Relaxed structures: Mo3Ni

In Mo3Ni, every Ni atom was replaced by Co or Cu. Each began in the structure of Mo3Ni, and the atoms and the lattice relaxed within its symmetry.

Mo3Ni (Cmmm), relaxed in PBEsol (our DFT code):
{"group": "Cmmm", "cell": {"a": 3.216, "b": 4.185, "c": 8.383}, "sites": [["Mo", "2a", 0, 0, 0], ["Mo", "4l", 0, 0.5, 0.2674], ["Ni", "2d", 0, 0, 0.5]]}

Mo3Ni (Cmmm), relaxed in LDA (GPAW):
{"group": "Cmmm", "cell": {"a": 3.2, "b": 4.145, "c": 8.303}, "sites": [["Mo", "2a", 0, 0, 0], ["Mo", "4l", 0, 0.5, 0.2683], ["Ni", "2d", 0, 0, 0.5]]}

Mo3Ni (Cmmm), relaxed in r2SCAN+rVV10 (our DFT code):
{"group": "Cmmm", "cell": {"a": 3.222, "b": 4.211, "c": 8.398}, "sites": [["Mo", "2a", 0, 0, 0], ["Mo", "4l", 0, 0.5, 0.2679], ["Ni", "2d", 0, 0, 0.5]]}

Mo3Ni (Cmmm), relaxed in AM05 (SIESTA):
{"group": "Cmmm", "cell": {"a": 3.215, "b": 4.189, "c": 8.383}, "sites": [["Mo", "2a", 0, 0, 0], ["Mo", "4l", 0, 0.5, 0.2674], ["Ni", "2d", 0, 0, 0.5]]}

Mo3Co (Cmmm), relaxed in r2SCAN (our DFT code):
{"group": "Cmmm", "cell": {"a": 3.284, "b": 4.182, "c": 8.285}, "sites": [["Co", "2d", 0, 0, 0.5], ["Mo", "2a", 0, 0, 0], ["Mo", "4l", 0, 0.5, 0.2743]]}

Mo3Co (Cmmm), relaxed in PBEsol (our DFT code):
{"group": "Cmmm", "cell": {"a": 3.273, "b": 4.151, "c": 8.234}, "sites": [["Co", "2d", 0, 0, 0.5], ["Mo", "2a", 0, 0, 0], ["Mo", "4l", 0, 0.5, 0.274]]}

Mo3Co (Cmmm), relaxed in r2SCAN+rVV10 (our DFT code):
{"group": "Cmmm", "cell": {"a": 3.276, "b": 4.173, "c": 8.263}, "sites": [["Co", "2d", 0, 0, 0.5], ["Mo", "2a", 0, 0, 0], ["Mo", "4l", 0, 0.5, 0.2743]]}

Mo3Co (Cmmm), relaxed in AM05 (SIESTA):
{"group": "Cmmm", "cell": {"a": 3.267, "b": 4.161, "c": 8.241}, "sites": [["Co", "2d", 0, 0, 0.5], ["Mo", "2a", 0, 0, 0], ["Mo", "4l", 0, 0.5, 0.2734]]}

Mo3Cu (Cmmm), relaxed in r2SCAN+rVV10 (our DFT code):
{"group": "Cmmm", "cell": {"a": 3.194, "b": 4.256, "c": 8.598}, "sites": [["Cu", "2d", 0, 0, 0.5], ["Mo", "2a", 0, 0, 0], ["Mo", "4l", 0, 0.5, 0.259]]}

Mo3Cu (Cmmm), relaxed in AM05 (SIESTA):
{"group": "Cmmm", "cell": {"a": 3.181, "b": 4.234, "c": 8.591}, "sites": [["Cu", "2d", 0, 0, 0.5], ["Mo", "2a", 0, 0, 0], ["Mo", "4l", 0, 0.5, 0.2584]]}
